Relaxed structures: W4Ni

Biaxial strain was applied to W4Ni in the (001) plane. Positive strain is tensile. The atoms and the rest of the lattice relaxed, so that the only stress is the imposed one.

W4Ni (I4/m), relaxed in r2SCAN (VASP):
{"group": "I4/m", "cell": {"a": 6.846, "c": 3.214}, "sites": [["Ni", "2a", 0, 0, 0], ["W", "8h", 0.1014, 0.7029, 0.5]]}

W4Ni (I4/m), -1% biaxial strain in the (001) plane, relaxed in r2SCAN (VASP):
{"group": "I4/m", "cell": {"a": 6.778, "c": 3.253}, "sites": [["Ni", "2a", 0, 0, 0], ["W", "8h", 0.1019, 0.7032, 0.5]]}

W4Ni (I4/m), -1% biaxial strain in the (001) plane, relaxed in PBEsol (GPAW):
{"group": "I4/m", "cell": {"a": 6.729, "c": 3.25}, "sites": [["Ni", "2a", 0, 0, 0], ["W", "8h", 0.1022, 0.7032, 0.5]]}

W4Ni (I4/m), -2% biaxial strain in the (001) plane, relaxed in r2SCAN (VASP):
{"group": "I4/m", "cell": {"a": 6.709, "c": 3.298}, "sites": [["Ni", "2a", 0, 0, 0], ["W", "8h", 0.1025, 0.7034, 0.5]]}

W4Ni (I4/m), -2% biaxial strain in the (001) plane, relaxed in PBEsol (GPAW):
{"group": "I4/m", "cell": {"a": 6.661, "c": 3.298}, "sites": [["Ni", "2a", 0, 0, 0], ["W", "8h", 0.1028, 0.7035, 0.5]]}

W4Ni (I4/m), -3% biaxial strain in the (001) plane, relaxed in r2SCAN (VASP):
{"group": "I4/m", "cell": {"a": 6.641, "c": 3.349}, "sites": [["Ni", "2a", 0, 0, 0], ["W", "8h", 0.1032, 0.7037, 0.5]]}

W4Ni (I4/m), -3% biaxial strain in the (001) plane, relaxed in PBEsol (GPAW):
{"group": "I4/m", "cell": {"a": 6.593, "c": 3.352}, "sites": [["Ni", "2a", 0, 0, 0], ["W", "8h", 0.1036, 0.7038, 0.5]]}

W4Ni (I4/m), -3% biaxial strain in the (001) plane, other dimensions held, relaxed in r2SCAN (VASP):
{"group": "I4/m", "cell": {"a": 6.641, "c": 3.215}, "sites": [["Ni", "2a", 0, 0, 0], ["W", "8h", 0.1017, 0.704, 0.5]]}

W4Ni (I4/m), -3% biaxial strain in the (001) plane, other dimensions held, relaxed in PBEsol (GPAW):
{"group": "I4/m", "cell": {"a": 6.593, "c": 3.208}, "sites": [["Ni", "2a", 0, 0, 0], ["W", "8h", 0.102, 0.704, 0.5]]}
